Relaxed structures: Cu6Al

Films of Cu6Al with (11-20) faces were cut to different thicknesses. Each has the bulk's composition, and bare surfaces. Indices refer to the conventional cell of the ordered crystal (R-3m). On the cubic axes of the simpler crystal in which Al and Cu aren't told apart, (11-20) is of the type {110}. The in-plane lattice was held at the bulk's, and all atoms relaxed.

Cu6Al (R-3m), relaxed in r2SCAN:
{"group": "R-3m", "cell": {"a": 2.594, "c": 43.101}, "sites": [["Al", "3b", 0, 0, 0.5], ["Cu", "6c", 0, 0, 0.0705], ["Cu", "6c", 0, 0, 0.2153], ["Cu", "6c", 0, 0, 0.3568]]}

Cu6Al (R-3m), relaxed in PBEsol:
{"group": "R-3m", "cell": {"a": 2.586, "c": 42.968}, "sites": [["Al", "3b", 0, 0, 0.5], ["Cu", "6c", 0, 0, 0.0705], ["Cu", "6c", 0, 0, 0.2154], ["Cu", "6c", 0, 0, 0.3568]]}

The (11-20) surface of Cu6Al (R-3m), 3.9 Å film, relaxed in r2SCAN:
21
Lattice="14.4449 -0.0004 0 -0.4658 4.469 0 0 0 15.5857" pbc="T T F"
Al 7.222 0 6.274
Cu 13.344 0.632 6.615
Cu 5.045 1.25 6.568
Cu 11.141 1.888 6.62
Cu 2.838 2.581 6.62
Cu 8.934 3.219 6.568
Cu 0.636 3.837 6.615
Cu 3.064 0.348 7.793
Cu 9.146 0.943 7.793
Cu 0.868 1.604 7.793
Al 6.99 2.234 7.793
Cu 13.111 2.864 7.793
Cu 4.833 3.525 7.793
Cu 10.915 4.121 7.793
Cu 13.344 0.632 8.971
Cu 5.045 1.25 9.018
Cu 11.141 1.888 8.966
Cu 2.838 2.581 8.966
Cu 8.934 3.219 9.018
Cu 0.636 3.837 8.971
Al 7.222 0 9.312

The (11-20) surface of Cu6Al (R-3m), 3.9 Å film, relaxed in PBEsol:
21
Lattice="14.4 -0.0001 0 -0.4643 4.4545 0 0 0 15.5857" pbc="T T F"
Al 7.2 0 6.252
Cu 13.302 0.629 6.617
Cu 5.028 1.252 6.572
Cu 11.105 1.88 6.62
Cu 2.831 2.575 6.62
Cu 8.908 3.202 6.572
Cu 0.634 3.825 6.617
Cu 3.055 0.348 7.793
Cu 9.117 0.935 7.793
Cu 0.866 1.6 7.793
Al 6.968 2.227 7.793
Cu 13.069 2.854 7.793
Cu 4.818 3.519 7.793
Cu 10.881 4.106 7.793
Cu 13.302 0.629 8.969
Cu 5.028 1.252 9.014
Cu 11.105 1.88 8.965
Cu 2.831 2.575 8.965
Cu 8.908 3.202 9.014
Cu 0.634 3.825 8.969
Al 7.2 0 9.333

The (11-20) surface of Cu6Al (R-3m), 5.2 Å film, relaxed in r2SCAN:
28
Lattice="14.4449 -0.0004 0 -0.4658 4.469 0 0 0 16.8786" pbc="T T F"
Al 7.222 0 6.333
Cu 5.014 1.208 6.628
Cu 8.965 3.26 6.628
Cu 13.34 0.628 6.67
Cu 11.158 1.925 6.668
Cu 2.821 2.544 6.668
Cu 0.639 3.84 6.67
Cu 9.16 0.993 7.697
Cu 0.856 1.598 7.741
Al 6.99 2.234 7.665
Cu 13.123 2.871 7.741
Cu 4.819 3.476 7.697
Cu 3.063 0.314 7.764
Cu 10.916 4.154 7.764
Cu 13.356 0.636 9.138
Cu 11.149 1.92 9.115
Cu 2.83 2.549 9.115
Cu 0.623 3.832 9.138
Al 7.222 0 9.214
Cu 5.052 1.242 9.182
Cu 8.927 3.227 9.182
Cu 3.054 0.309 10.211
Cu 0.872 1.606 10.209
Cu 13.107 2.863 10.209
Cu 10.925 4.159 10.211
Cu 9.198 1.026 10.251
Cu 4.781 3.443 10.251
Al 6.99 2.234 10.545

The (11-20) surface of Cu6Al (R-3m), 5.2 Å film, relaxed in PBEsol:
28
Lattice="14.4 -0.0001 0 -0.4643 4.4545 0 0 0 16.8786" pbc="T T F"
Al 7.2 0 6.312
Cu 4.995 1.211 6.628
Cu 8.941 3.243 6.628
Cu 13.3 0.627 6.672
Cu 11.123 1.916 6.67
Cu 2.813 2.539 6.67
Cu 0.636 3.827 6.672
Cu 9.131 0.984 7.703
Cu 0.854 1.593 7.745
Al 6.968 2.227 7.662
Cu 13.082 2.861 7.745
Cu 4.805 3.47 7.703
Cu 3.053 0.315 7.765
Cu 10.883 4.139 7.765
Cu 13.314 0.634 9.134
Cu 11.115 1.912 9.113
Cu 2.821 2.542 9.113
Cu 0.622 3.821 9.134
Al 7.2 0 9.216
Cu 5.037 1.243 9.176
Cu 8.899 3.211 9.176
Cu 3.045 0.311 10.209
Cu 0.868 1.6 10.206
Cu 13.068 2.854 10.206
Cu 10.891 4.143 10.209
Cu 9.173 1.016 10.25
Cu 4.763 3.439 10.25
Al 6.968 2.227 10.566

The (11-20) surface of Cu6Al (R-3m), 6.5 Å film, relaxed in r2SCAN:
35
Lattice="14.4449 -0.0004 0 -0.4658 4.469 0 0 0 18.1715" pbc="T T F"
Al 7.222 0 6.234
Cu 5 1.209 6.59
Cu 8.979 3.259 6.59
Cu 13.352 0.64 6.677
Cu 11.165 1.915 6.679
Cu 2.814 2.553 6.679
Cu 0.627 3.829 6.677
Al 6.99 2.234 7.597
Cu 9.162 0.974 7.726
Cu 4.818 3.494 7.726
Cu 3.055 0.323 7.797
Cu 0.864 1.598 7.798
Cu 13.115 2.87 7.798
Cu 10.924 4.145 7.797
Al 7.222 0 9.086
Cu 13.348 0.636 9.086
Cu 5.037 1.258 9.086
Cu 11.131 1.9 9.086
Cu 2.848 2.569 9.086
Cu 8.942 3.211 9.086
Cu 0.631 3.833 9.086
Cu 3.055 0.323 10.374
Cu 9.162 0.974 10.446
Cu 0.864 1.598 10.374
Cu 13.115 2.87 10.374
Cu 4.818 3.494 10.446
Cu 10.924 4.145 10.374
Al 6.99 2.234 10.575
Cu 13.352 0.64 11.495
Cu 11.165 1.915 11.493
Cu 2.814 2.553 11.493
Cu 0.627 3.829 11.495
Cu 5 1.209 11.582
Cu 8.979 3.259 11.582
Al 7.222 0 11.938

The (11-20) surface of Cu6Al (R-3m), 6.5 Å film, relaxed in PBEsol:
35
Lattice="14.4 -0.0001 0 -0.4643 4.4545 0 0 0 18.1715" pbc="T T F"
Al 7.2 0 6.214
Cu 4.981 1.206 6.595
Cu 8.955 3.248 6.595
Cu 13.311 0.638 6.683
Cu 11.13 1.909 6.683
Cu 2.806 2.545 6.683
Cu 0.625 3.816 6.683
Al 6.968 2.227 7.59
Cu 9.133 0.972 7.733
Cu 4.803 3.482 7.733
Cu 3.046 0.321 7.804
Cu 0.862 1.593 7.804
Cu 13.074 2.861 7.804
Cu 10.89 4.133 7.804
Al 7.2 0 9.086
Cu 13.306 0.634 9.086
Cu 5.023 1.252 9.086
Cu 11.097 1.896 9.086
Cu 2.839 2.558 9.086
Cu 8.913 3.202 9.086
Cu 0.629 3.82 9.086
Cu 3.046 0.321 10.368
Cu 9.133 0.972 10.439
Cu 0.862 1.593 10.367
Cu 13.074 2.861 10.367
Cu 4.803 3.482 10.439
Cu 10.89 4.133 10.368
Al 6.968 2.227 10.582
Cu 13.311 0.638 11.489
Cu 11.13 1.909 11.488
Cu 2.806 2.545 11.488
Cu 0.625 3.816 11.489
Cu 4.981 1.206 11.576
Cu 8.955 3.248 11.576
Al 7.2 0 11.957
